Relaxed structures: Ge3N4

One point defect at a time was put into Ge3N4: N vacancy (site 1 of 2); N vacancy (site 2 of 2); Cu interstitial. The perfect cell has 28 atoms. Its lattice was held, and the atoms relaxed.

A neutral N vacancy (site 1 of 2) in Ge3N4 (P63/m), 28-atom cell, spin-polarized, relaxed in PBE (VASP):
27
Lattice="0 0 6.222 8.1221 0 0 4.0611 7.034 0" pbc="T T T"
Ge 5.62 1.259 1.013
Ge 2.381 1.667 1.013
N 4.119 2.368 1.013
Ge 4.319 4.204 1.013
N 10.728 4.907 1.013
N 6.62 6.847 1.013
N 1.455 2.151 2.549
Ge 7.793 2.816 2.52
N 5.547 0.194 2.552
N 5.188 4.709 2.568
N 8.108 4.674 2.579
Ge 9.83 5.364 2.567
Ge 6.67 5.84 2.568
Ge 5.52 1.202 4.124
Ge 2.32 1.661 4.124
N 4.05 2.337 4.124
N 7.013 2.292 4.124
Ge 4.324 4.166 4.124
N 10.731 4.9 4.124
N 6.637 6.846 4.124
N 5.547 0.194 5.696
N 1.455 2.151 5.699
Ge 7.793 2.816 5.728
N 5.188 4.709 5.68
N 8.108 4.674 5.669
Ge 9.83 5.364 5.681
Ge 6.67 5.84 5.68

A neutral Cu interstitial in Ge3N4 (P63/m), 28-atom cell, relaxed in PBE (VASP):
{"group": "P-6", "cell": {"a": 8.122, "c": 6.222}, "sites": [["Cu", "1b", 0, 0, 0.5], ["Ge", "3j", 0.4095, 0.2397, 0], ["Ge", "3k", 0.4093, 0.2441, 0.5], ["Ge", "6l", 0.17, 0.4042, 0.2482], ["N", "1e", "2/3", "1/3", 0], ["N", "1f", "2/3", "1/3", 0.5], ["N", "2h", "1/3", "2/3", 0.2565], ["N", "3j", 0.0256, 0.3129, 0], ["N", "3k", 0.0255, 0.2811, 0.5], ["N", "6l", 0.3515, 0.3272, 0.2483]]}
